Relaxed structures: Ag

Films of Ag with (111) faces were cut to different thicknesses. Each has the bulk's composition, and bare surfaces. The in-plane lattice was held at the bulk's, and all atoms relaxed.

The (111) surface of Ag (Fm-3m), 4.8 Å film, relaxed in PBE (VASP):
2
Lattice="2.9326 0 0 -1.4663 2.5397 0 0 0 15.3921" pbc="T T F"
Ag 1.466 0.847 6.516
Ag 0 1.693 8.876

The (111) surface of Ag (Fm-3m), 12.0 Å film, relaxed in PBE (VASP):
5
Lattice="2.9326 0 0 -1.4663 2.5397 0 0 0 22.5684" pbc="T T F"
Ag 1.466 0.847 6.482
Ag 0 1.693 8.884
Ag 0 0 11.284
Ag 1.466 0.847 13.685
Ag 0 1.693 16.087
